Relaxed structures: KCuTe

In KCuTe, every K atom was replaced by Rb or Cs. Each began in the structure of KCuTe, and the atoms and the lattice relaxed within its symmetry.

KCuTe (P63/mmc), relaxed in r2SCAN (VASP):
{"group": "P6_3/mmc", "cell": {"a": 4.442, "c": 10.058}, "sites": [["Cu", "2c", "1/3", "2/3", 0.25], ["K", "2a", 0, 0, 0], ["Te", "2d", "1/3", "2/3", 0.75]]}

KCuTe (P63/mmc), relaxed in PBEsol (VASP):
{"group": "P6_3/mmc", "cell": {"a": 4.399, "c": 10.004}, "sites": [["Cu", "2c", "1/3", "2/3", 0.25], ["K", "2a", 0, 0, 0], ["Te", "2d", "1/3", "2/3", 0.75]]}

KCuTe (P63/mmc), relaxed in BEEF-vdW (VASP):
{"group": "P6_3/mmc", "cell": {"a": 4.543, "c": 10.243}, "sites": [["Cu", "2c", "1/3", "2/3", 0.25], ["K", "2a", 0, 0, 0], ["Te", "2d", "1/3", "2/3", 0.75]]}

KCuTe (P63/mmc), relaxed in PBEsol+U (Quantum ESPRESSO):
{"group": "P6_3/mmc", "cell": {"a": 4.465, "c": 10.045}, "sites": [["Cu", "2c", "1/3", "2/3", 0.25], ["K", "2a", 0, 0, 0], ["Te", "2d", "1/3", "2/3", 0.75]]}

RbCuTe (P63/mmc), relaxed in PBEsol (VASP):
{"group": "P6_3/mmc", "cell": {"a": 4.42, "c": 10.637}, "sites": [["Cu", "2c", "1/3", "2/3", 0.25], ["Rb", "2a", 0, 0, 0], ["Te", "2d", "1/3", "2/3", 0.75]]}

RbCuTe (P63/mmc), relaxed in BEEF-vdW (VASP):
{"group": "P6_3/mmc", "cell": {"a": 4.573, "c": 10.947}, "sites": [["Cu", "2c", "1/3", "2/3", 0.25], ["Rb", "2a", 0, 0, 0], ["Te", "2d", "1/3", "2/3", 0.75]]}

CsCuTe (P63/mmc), relaxed in PBEsol (VASP):
{"group": "P6_3/mmc", "cell": {"a": 4.438, "c": 11.375}, "sites": [["Cs", "2a", 0, 0, 0], ["Cu", "2c", "1/3", "2/3", 0.25], ["Te", "2d", "1/3", "2/3", 0.75]]}

CsCuTe (P63/mmc), relaxed in BEEF-vdW (VASP):
{"group": "P6_3/mmc", "cell": {"a": 4.598, "c": 11.723}, "sites": [["Cs", "2a", 0, 0, 0], ["Cu", "2c", "1/3", "2/3", 0.25], ["Te", "2d", "1/3", "2/3", 0.75]]}

CsCuTe (P63/mmc), relaxed in PBEsol+U (Quantum ESPRESSO):
{"group": "P6_3/mmc", "cell": {"a": 4.511, "c": 11.404}, "sites": [["Cs", "2a", 0, 0, 0], ["Cu", "2c", "1/3", "2/3", 0.25], ["Te", "2d", "1/3", "2/3", 0.75]]}

RbCuTe (P63/mmc), held on the lattice of KCuTe, relaxed in r2SCAN (VASP):
{"group": "P6_3/mmc", "cell": {"a": 4.442, "c": 10.059}, "sites": [["Cu", "2c", "1/3", "2/3", 0.25], ["Rb", "2a", 0, 0, 0], ["Te", "2d", "1/3", "2/3", 0.75]]}

RbCuTe (P63/mmc), held on the lattice of KCuTe, relaxed in PBEsol (VASP):
{"group": "P6_3/mmc", "cell": {"a": 4.399, "c": 10.004}, "sites": [["Cu", "2c", "1/3", "2/3", 0.25], ["Rb", "2a", 0, 0, 0], ["Te", "2d", "1/3", "2/3", 0.75]]}

RbCuTe (P63/mmc), held on the lattice of KCuTe, relaxed in BEEF-vdW (VASP):
{"group": "P6_3/mmc", "cell": {"a": 4.542, "c": 10.243}, "sites": [["Cu", "2c", "1/3", "2/3", 0.25], ["Rb", "2a", 0, 0, 0], ["Te", "2d", "1/3", "2/3", 0.75]]}
